Monoclinic Bi3SbTe4Br4 from first principles

This crystal was derived from SbTeBr (P21/m) by replacing 75% of the Sb by Bi in an ordered pattern.

How was it computed?
Our DFT code relaxed the cell in r2SCAN+D3(BJ), with our DFT code's soft PAW datasets, plane waves to 500 eV, Gaussian smearing of 0.02 eV. A copy was also relaxed with the hybrid HSE06+D3(BJ) (our DFT code).

Computing times, on virtual CPUs of a shared AMD EPYC server
Method | k-points | One run
r2SCAN+D3(BJ) (our DFT code) | 4×4×4 | 2.7 min on 1 CPU
r2SCAN+D4 (VASP) | 4×4×4 | not given
DD-RSH-CAM (our DFT code) | 2×2×2 | 82 s on 1 CPU
HSE06+D3(BJ) (our DFT code) | 2×2×2 | 72 s on 1 CPU
One run is the wall time to compute the 12-atom cell from scratch, at fixed geometry with those k-points, plus any analysis of its bands, orbitals and charges, which differs between methods. One run of DD-RSH-CAM (our DFT code) leaves out the run for its permittivity. Semilocal runs correct the energies, forces and stresses of HSE06+D3(BJ) (our DFT code) for a coarse k-mesh, and a single run's time leaves them out.

Spin-orbit coupling is left out of the properties listed below, though the crystal holds Bi, Sb and Te. The formation energy's elemental references include the Br2 molecule. HSE06+D3(BJ) (our DFT code): In tests on layered crystals, this functional made a layer's own lattice about 1% too small, and put the layers about 3% too close. The HSE06+D3(BJ) k-mesh is coarse, which can put its gap about 0.05 eV off.

Where are the atoms?
The crystal is monoclinic (Cm). Its primitive cell in POSCAR format:
Bi3SbTe4Br4
1.0
4.5491 0 6.9694
-2.8516 4.2607 6.6734
-2.8516 -4.2607 6.6734
Br Bi Sb Te
4 3 1 4
Direct
0.4883 0.2564 0.4918
0.4883 0.7418 0.0064
0.5004 0.258 0.008
0.5101 0.7508 0.5008
0.2416 0.4991 0.7534
0.2416 0.0034 0.2491
0.7606 0.4949 0.2449
0.7775 0.9923 0.7423
0.0086 0.7591 0.9979
0.0086 0.2479 0.5091
0.9839 0.7517 0.5017
0.9904 0.2445 0.9945

What is known of its stability?
At 0 K, r2SCAN+D3(BJ) finds no imaginary vibration at the zone centre.

What does the calculation predict?
Property | Method and value
Band gap (eV) | r2SCAN+D3(BJ) gives 1.35, HSE06+D3(BJ) gives 1.53
Formation energy (eV/atom) | r2SCAN+D3(BJ) gives −0.579, HSE06+D3(BJ) gives −0.529
Volume per atom (Å³) | r2SCAN+D3(BJ) gives 35.67, HSE06+D3(BJ) gives 33.31
Bulk modulus (GPa) | HSE06+D3(BJ) gives 23

In r2SCAN+D3(BJ) the gap is indirect; the valence edge is mainly Te p; the conduction edge is mainly Bi p and Sb p.